Relaxed structures: AgF2

The crystal structure of AgF2 was changed from P21/c to fluorite or rutile. The composition was held, and the atoms and the lattice relaxed within each structure's symmetry.

AgF2 (Fm-3m), unstable to distortion according to a learned potential, relaxed in PBE+D3(BJ) (GPAW):
{"group": "Fm-3m", "cell": {"a": 5.411}, "sites": [["Ag", "4a", 0, 0, 0], ["F", "8c", 0.25, 0.25, 0.25]]}

AgF2 (P42/mnm), unstable to distortion according to a learned potential, relaxed in PBE+D3(BJ) (GPAW):
{"group": "P4_2/mnm", "cell": {"a": 5.025, "c": 3.561}, "sites": [["Ag", "2a", 0, 0, 0], ["F", "4f", 0.2085, 0.7915, 0.5]]}
